SnSO5 (Pnma)

SnSO5 was modelled from TiSO5 (Pnma) by replacing Ti by Sn.

Structure relaxed by PBE in our DFT code. Also run on that structure: the hybrid PBE0 (VASP). Relaxed separately: the machine-learned potential SevenNet-0.

Computing times, on virtual CPUs of a shared Intel Xeon (Granite Rapids) server
Method | k-points | One run
PBE (our DFT code) | 2×4×4 | 3.3 min on 1 CPU
r2SCAN (our DFT code) | 2×4×4 | 1.9 min on 1 CPU
PBE0 (VASP) | 1×3×2 | not given
SevenNet-0 | n/a | under 1 s on 1 CPU
One run is the wall time to compute the 28-atom cell from scratch, at fixed geometry with those k-points, plus any analysis of its bands, orbitals and charges, which differs between methods.

A machine-learned potential finds that this structure, once disturbed, distorts and gains at least 60 meV per atom. The formation energy's elemental references include the S8 molecule.

data_SnSO5
_symmetry_space_group_name_H-M 'Pnma'
_symmetry_Int_Tables_number 62
_cell_length_a 11.7
_cell_length_b 5.434
_cell_length_c 6.869
_cell_angle_alpha 90
_cell_angle_beta 90
_cell_angle_gamma 90
loop_
_atom_site_label
_atom_site_fract_x
_atom_site_fract_y
_atom_site_fract_z
O1 0.0913 0.75 0.3424
O2 0 0 0
O3 0.2204 0.25 0.985
O4 0.3697 0.021 0.1397
S1 0.3442 0.25 0.0288
Sn1 0.0593 0.25 0.8352

Sn has 6 O at 1.90 to 2.16 Å; S has 4 O at 1.48 to 1.49 Å.

At 0 K, PBE finds it unstable, with imaginary vibration at the zone centre (down to 215i cm⁻¹).

Property | Method and value
Band gap (eV) | PBE gives 0.33, PBE0 gives 2.55
Formation energy (eV/atom) | PBE gives −1.225, SevenNet-0 gives −1.303
Volume per atom (Å³) | PBE gives 15.60, SevenNet-0 gives 15.54
Harmonic-mean electron mass (m_e) | PBE gives 0.310
Highest TO phonon at Γ (cm⁻¹) | PBE gives 1214, SevenNet-0 gives 1167

In PBE the gap is direct; the valence edge is mainly O p; the conduction edge is mainly Sn s and O s. In VASP, PBE gives a band gap of 0.23 eV.